Relaxed structures: ScB2

The outermost plane of Sc on both faces of a (11-20) film of ScB2 was replaced by Al, Zr or Hf. The film has 21 atoms in its cell. They relaxed, at the in-plane lattice that an earlier step gave it.

A (11-20) film of ScB2, about 11 Å thick, relaxed in PBEsol (Quantum ESPRESSO):
21
Lattice="3.4802 0 0 0 5.4128 0 0 0 22.3752" pbc="T T F"
Sc 0 2.706 6.416
B 1.74 0.814 6.657
B 1.74 4.599 6.657
Sc 0 0 8.092
B 1.74 1.827 8.05
B 1.74 3.586 8.05
B 1.74 0.9 9.637
Sc 0 2.706 9.611
B 1.74 4.513 9.637
Sc 0 0 11.188
B 1.74 1.813 11.188
B 1.74 3.6 11.188
B 1.74 0.9 12.738
B 1.74 4.513 12.738
Sc 0 2.706 12.764
Sc 0 0 14.284
B 1.74 1.827 14.325
B 1.74 3.586 14.325
B 1.74 0.814 15.718
B 1.74 4.599 15.718
Sc 0 2.706 15.959

A (11-20) film of ScB2, about 11 Å thick, with Al for the outermost Sc, relaxed in PBEsol (Quantum ESPRESSO):
21
Lattice="3.4802 0 0 0 5.4128 0 0 0 22.5398" pbc="T T F"
B 1.74 0.836 6.709
Al 0 2.706 6.721
B 1.74 4.577 6.709
Sc 0 0 8.107
B 1.74 1.81 8.157
B 1.74 3.603 8.157
B 1.74 0.897 9.708
Sc 0 2.706 9.723
B 1.74 4.516 9.708
Sc 0 0 11.27
B 1.74 1.807 11.27
B 1.74 3.606 11.27
B 1.74 0.897 12.832
Sc 0 2.706 12.816
B 1.74 4.516 12.832
Sc 0 0 14.433
B 1.74 1.81 14.383
B 1.74 3.603 14.383
B 1.74 0.836 15.831
Al 0 2.706 15.818
B 1.74 4.577 15.831

A (11-20) film of ScB2, about 11 Å thick, with Zr for the outermost Sc, relaxed in PBEsol (Quantum ESPRESSO):
21
Lattice="3.4802 0 0 0 5.4128 0 0 0 22.5398" pbc="T T F"
Zr 0 2.706 6.487
B 1.74 0.84 6.696
B 1.74 4.572 6.696
B 1.74 1.829 8.133
B 1.74 3.584 8.133
Sc 0 0 8.153
B 1.74 0.901 9.717
Sc 0 2.706 9.693
B 1.74 4.511 9.717
Sc 0 0 11.27
B 1.74 1.81 11.27
B 1.74 3.603 11.27
B 1.74 0.901 12.823
Sc 0 2.706 12.847
B 1.74 4.511 12.823
Sc 0 0 14.387
B 1.74 1.829 14.407
B 1.74 3.584 14.407
B 1.74 0.84 15.844
B 1.74 4.572 15.844
Zr 0 2.706 16.053

A (11-20) film of ScB2, about 11 Å thick, with Hf for the outermost Sc, relaxed in PBEsol (Quantum ESPRESSO):
21
Lattice="3.4802 0 0 0 5.4128 0 0 0 22.5398" pbc="T T F"
Hf 0 2.706 6.526
B 1.74 0.849 6.681
B 1.74 4.563 6.681
Sc 0 0 8.144
B 1.74 1.827 8.134
B 1.74 3.586 8.134
B 1.74 0.899 9.716
Sc 0 2.706 9.701
B 1.74 4.514 9.716
Sc 0 0 11.27
B 1.74 1.809 11.27
B 1.74 3.604 11.27
B 1.74 0.899 12.824
Sc 0 2.706 12.839
B 1.74 4.514 12.824
Sc 0 0 14.396
B 1.74 1.827 14.406
B 1.74 3.586 14.406
B 1.74 0.849 15.859
B 1.74 4.563 15.859
Hf 0 2.706 16.014
